Relaxed structures: In5As4Sb

A uniaxial stress strained In5As4Sb along [11-20]. Positive strain is tensile. Indices refer to the conventional cell of the ordered crystal (R3m). On the cubic axes of the simpler crystal in which As and Sb aren't told apart, [11-20] is of the type <110>. The atoms and the rest of the lattice relaxed, so that the only stress is the imposed one.

In5As4Sb (R3m), relaxed in HSE06 (our DFT code):
{"group": "R3m", "cell": {"a": 4.381, "c": 53.744}, "sites": [["As", "3a", 0, 0, 0.2008], ["As", "3a", 0, 0, 0.5993], ["As", "3a", 0, 0, 0.8023], ["As", "3a", 0, 0, 0.9978], ["In", "3a", 0, 0, 0.1515], ["In", "3a", 0, 0, 0.347], ["In", "3a", 0, 0, 0.55], ["In", "3a", 0, 0, 0.7533], ["In", "3a", 0, 0, 0.9484], ["Sb", "3a", 0, 0, 0.3996]]}

In5As4Sb (R3m), -1.5% uniaxial strain along [11-20], relaxed in r2SCAN (our DFT code):
{"group": "Cm", "cell": {"a": 7.639, "b": 4.319, "c": 18.157, "beta": 98.48}, "sites": [["As", "2a", 0.1, 0.5, 0.7976], ["As", "2a", 0.2017, 0, 0.6024], ["As", "2a", 0.3037, 0.5, 0.4072], ["As", "2a", 0.4984, 0.5, 0.9929], ["In", "2a", 0.0494, 0.5, 0.6501], ["In", "2a", 0.1513, 0, 0.455], ["In", "2a", 0.2516, 0.5, 0.2605], ["In", "2a", 0.3461, 0, 0.0407], ["In", "2a", 0.4477, 0.5, 0.8453], ["Sb", "2a", 0.4001, 0, 0.1983]]}

In5As4Sb (R3m), -1.5% uniaxial strain along [11-20], relaxed in PBEsol (our DFT code):
{"group": "Cm", "cell": {"a": 7.611, "b": 4.302, "c": 18.084, "beta": 98.48}, "sites": [["As", "2a", 0.1001, 0.5, 0.7977], ["As", "2a", 0.2019, 0, 0.6024], ["As", "2a", 0.304, 0.5, 0.4073], ["As", "2a", 0.4984, 0.5, 0.9929], ["In", "2a", 0.0494, 0.5, 0.6501], ["In", "2a", 0.1514, 0, 0.455], ["In", "2a", 0.2511, 0.5, 0.2607], ["In", "2a", 0.346, 0, 0.0405], ["In", "2a", 0.4476, 0.5, 0.8452], ["Sb", "2a", 0.4, 0, 0.1981]]}

In5As4Sb (R3m), -1.5% uniaxial strain along [11-20], relaxed in HSE06 (our DFT code):
{"group": "Cm", "cell": {"a": 7.629, "b": 4.315, "c": 18.16, "beta": 98.44}, "sites": [["As", "2a", 0.1001, 0.5, 0.7976], ["As", "2a", 0.2017, 0, 0.6022], ["As", "2a", 0.3034, 0.5, 0.4069], ["As", "2a", 0.4985, 0.5, 0.9931], ["In", "2a", 0.0495, 0.5, 0.6502], ["In", "2a", 0.1512, 0, 0.4548], ["In", "2a", 0.2516, 0.5, 0.2602], ["In", "2a", 0.3463, 0, 0.0411], ["In", "2a", 0.4478, 0.5, 0.8455], ["Sb", "2a", 0.4, 0, 0.1984]]}

In5As4Sb (R3m), -0.75% uniaxial strain along [11-20], relaxed in r2SCAN (our DFT code):
{"group": "Cm", "cell": {"a": 7.619, "b": 4.352, "c": 18.122, "beta": 98.27}, "sites": [["As", "2a", 0.0997, 0.5, 0.7977], ["As", "2a", 0.2013, 0, 0.6025], ["As", "2a", 0.3032, 0.5, 0.4073], ["As", "2a", 0.4981, 0.5, 0.993], ["In", "2a", 0.0497, 0.5, 0.65], ["In", "2a", 0.1515, 0, 0.4548], ["In", "2a", 0.2522, 0.5, 0.2604], ["In", "2a", 0.3465, 0, 0.0406], ["In", "2a", 0.448, 0.5, 0.8451], ["Sb", "2a", 0.3999, 0, 0.1985]]}

In5As4Sb (R3m), -0.75% uniaxial strain along [11-20], relaxed in PBEsol (our DFT code):
{"group": "Cm", "cell": {"a": 7.59, "b": 4.334, "c": 18.042, "beta": 98.28}, "sites": [["As", "2a", 0.0997, 0.5, 0.7978], ["As", "2a", 0.2014, 0, 0.6025], ["As", "2a", 0.3033, 0.5, 0.4073], ["As", "2a", 0.4981, 0.5, 0.9931], ["In", "2a", 0.0497, 0.5, 0.65], ["In", "2a", 0.1515, 0, 0.4548], ["In", "2a", 0.2521, 0.5, 0.2604], ["In", "2a", 0.3464, 0, 0.0406], ["In", "2a", 0.448, 0.5, 0.8451], ["Sb", "2a", 0.3999, 0, 0.1984]]}

In5As4Sb (R3m), -0.75% uniaxial strain along [11-20], relaxed in HSE06 (our DFT code):
{"group": "Cm", "cell": {"a": 7.609, "b": 4.348, "c": 18.126, "beta": 98.25}, "sites": [["As", "2a", 0.0997, 0.5, 0.7978], ["As", "2a", 0.2013, 0, 0.6023], ["As", "2a", 0.3029, 0.5, 0.4069], ["As", "2a", 0.4981, 0.5, 0.9932], ["In", "2a", 0.0497, 0.5, 0.6501], ["In", "2a", 0.1513, 0, 0.4547], ["In", "2a", 0.2523, 0.5, 0.26], ["In", "2a", 0.3467, 0, 0.0411], ["In", "2a", 0.4481, 0.5, 0.8454], ["Sb", "2a", 0.3998, 0, 0.1986]]}

In5As4Sb (R3m), +0.75% uniaxial strain along [11-20], relaxed in r2SCAN (our DFT code):
{"group": "Cm", "cell": {"a": 7.569, "b": 4.418, "c": 18.057, "beta": 97.81}, "sites": [["As", "2a", 0.0027, 0, 0.0068], ["As", "2a", 0.1982, 0, 0.5925], ["As", "2a", 0.2996, 0.5, 0.3973], ["As", "2a", 0.4011, 0, 0.2021], ["In", "2a", 0.0513, 0, 0.1551], ["In", "2a", 0.1528, 0.5, 0.9596], ["In", "2a", 0.2454, 0, 0.7399], ["In", "2a", 0.3483, 0.5, 0.5454], ["In", "2a", 0.4497, 0, 0.3502], ["Sb", "2a", 0.1009, 0.5, 0.8012]]}

In5As4Sb (R3m), +0.75% uniaxial strain along [11-20], relaxed in PBEsol (our DFT code):
{"group": "Cm", "cell": {"a": 7.537, "b": 4.4, "c": 17.974, "beta": 97.8}, "sites": [["As", "2a", 0.0026, 0, 0.0067], ["As", "2a", 0.1983, 0, 0.5925], ["As", "2a", 0.2996, 0.5, 0.3973], ["As", "2a", 0.4011, 0, 0.202], ["In", "2a", 0.0513, 0, 0.155], ["In", "2a", 0.1528, 0.5, 0.9596], ["In", "2a", 0.2454, 0, 0.7399], ["In", "2a", 0.3483, 0.5, 0.5455], ["In", "2a", 0.4497, 0, 0.3502], ["Sb", "2a", 0.101, 0.5, 0.8013]]}

In5As4Sb (R3m), +0.75% uniaxial strain along [11-20], relaxed in HSE06 (our DFT code):
{"group": "Cm", "cell": {"a": 7.567, "b": 4.414, "c": 18.059, "beta": 97.82}, "sites": [["As", "2a", 0.0026, 0, 0.0066], ["As", "2a", 0.1982, 0, 0.5929], ["As", "2a", 0.2996, 0.5, 0.3975], ["As", "2a", 0.4011, 0, 0.202], ["In", "2a", 0.0513, 0, 0.1548], ["In", "2a", 0.1527, 0.5, 0.9591], ["In", "2a", 0.2458, 0, 0.7403], ["In", "2a", 0.3483, 0.5, 0.5456], ["In", "2a", 0.4498, 0, 0.3501], ["Sb", "2a", 0.1007, 0.5, 0.8011]]}

In5As4Sb (R3m), +1.5% uniaxial strain along [11-20], relaxed in r2SCAN (our DFT code):
{"group": "Cm", "cell": {"a": 7.548, "b": 4.45, "c": 18.021, "beta": 97.58}, "sites": [["As", "2a", 0.003, 0, 0.0067], ["As", "2a", 0.1987, 0, 0.5924], ["As", "2a", 0.3, 0.5, 0.3972], ["As", "2a", 0.4015, 0, 0.2019], ["In", "2a", 0.051, 0, 0.1552], ["In", "2a", 0.1524, 0.5, 0.9597], ["In", "2a", 0.2448, 0, 0.74], ["In", "2a", 0.3481, 0.5, 0.5455], ["In", "2a", 0.4495, 0, 0.3503], ["Sb", "2a", 0.1011, 0.5, 0.8011]]}

In5As4Sb (R3m), +1.5% uniaxial strain along [11-20], relaxed in PBEsol (our DFT code):
{"group": "Cm", "cell": {"a": 7.515, "b": 4.433, "c": 17.94, "beta": 97.56}, "sites": [["As", "2a", 0.0029, 0, 0.0066], ["As", "2a", 0.1987, 0, 0.5924], ["As", "2a", 0.2999, 0.5, 0.3972], ["As", "2a", 0.4014, 0, 0.2019], ["In", "2a", 0.0509, 0, 0.1552], ["In", "2a", 0.1524, 0.5, 0.9597], ["In", "2a", 0.245, 0, 0.74], ["In", "2a", 0.348, 0.5, 0.5456], ["In", "2a", 0.4493, 0, 0.3503], ["Sb", "2a", 0.1015, 0.5, 0.8012]]}

In5As4Sb (R3m), +1.5% uniaxial strain along [11-20], relaxed in HSE06 (our DFT code):
{"group": "Cm", "cell": {"a": 7.547, "b": 4.447, "c": 18.024, "beta": 97.61}, "sites": [["As", "2a", 0.0029, 0, 0.0064], ["As", "2a", 0.1987, 0, 0.5928], ["As", "2a", 0.3, 0.5, 0.3974], ["As", "2a", 0.4015, 0, 0.2019], ["In", "2a", 0.051, 0, 0.1549], ["In", "2a", 0.1523, 0.5, 0.9592], ["In", "2a", 0.245, 0, 0.7404], ["In", "2a", 0.3482, 0.5, 0.5457], ["In", "2a", 0.4495, 0, 0.3503], ["Sb", "2a", 0.1008, 0.5, 0.801]]}

In5As4Sb (R3m), +1.5% uniaxial strain along [11-20], relaxed in LDA (CP2K):
{"group": "Cm", "cell": {"a": 7.464, "b": 4.402, "c": 17.807, "beta": 97.57}, "sites": [["As", "2a", 0.0028, 0, 0.0063], ["As", "2a", 0.1988, 0, 0.5926], ["As", "2a", 0.3, 0.5, 0.3972], ["As", "2a", 0.4014, 0, 0.2018], ["In", "2a", 0.0509, 0, 0.1551], ["In", "2a", 0.1523, 0.5, 0.9594], ["In", "2a", 0.2451, 0, 0.7404], ["In", "2a", 0.3481, 0.5, 0.5458], ["In", "2a", 0.4494, 0, 0.3504], ["Sb", "2a", 0.1013, 0.5, 0.8011]]}

In5As4Sb (R3m), +1.5% uniaxial strain along [11-20], other dimensions held, relaxed in r2SCAN (our DFT code):
{"group": "Cm", "cell": {"a": 7.594, "b": 4.45, "c": 18.089, "beta": 98.04}, "sites": [["As", "2a", 0.0026, 0, 0.0067], ["As", "2a", 0.1987, 0, 0.5925], ["As", "2a", 0.2999, 0.5, 0.3972], ["As", "2a", 0.4013, 0, 0.2019], ["In", "2a", 0.0509, 0, 0.1551], ["In", "2a", 0.1522, 0.5, 0.9596], ["In", "2a", 0.2453, 0, 0.7401], ["In", "2a", 0.3482, 0.5, 0.5455], ["In", "2a", 0.4495, 0, 0.3503], ["Sb", "2a", 0.1015, 0.5, 0.801]]}

In5As4Sb (R3m), +1.5% uniaxial strain along [11-20], other dimensions held, relaxed in PBEsol (our DFT code):
{"group": "Cm", "cell": {"a": 7.564, "b": 4.433, "c": 18.007, "beta": 98.05}, "sites": [["As", "2a", 0.0025, 0, 0.0065], ["As", "2a", 0.1987, 0, 0.5924], ["As", "2a", 0.2999, 0.5, 0.3972], ["As", "2a", 0.4012, 0, 0.2019], ["In", "2a", 0.0508, 0, 0.1551], ["In", "2a", 0.152, 0.5, 0.9596], ["In", "2a", 0.2454, 0, 0.7401], ["In", "2a", 0.3482, 0.5, 0.5456], ["In", "2a", 0.4494, 0, 0.3503], ["Sb", "2a", 0.1017, 0.5, 0.8011]]}

In5As4Sb (R3m), +1.5% uniaxial strain along [11-20], other dimensions held, relaxed in HSE06 (our DFT code):
{"group": "Cm", "cell": {"a": 7.588, "b": 4.447, "c": 18.093, "beta": 98.04}, "sites": [["As", "2a", 0.0026, 0, 0.0064], ["As", "2a", 0.1987, 0, 0.5928], ["As", "2a", 0.3, 0.5, 0.3974], ["As", "2a", 0.4014, 0, 0.2019], ["In", "2a", 0.0509, 0, 0.1549], ["In", "2a", 0.1521, 0.5, 0.9592], ["In", "2a", 0.2455, 0, 0.7405], ["In", "2a", 0.3482, 0.5, 0.5457], ["In", "2a", 0.4495, 0, 0.3503], ["Sb", "2a", 0.1012, 0.5, 0.8009]]}
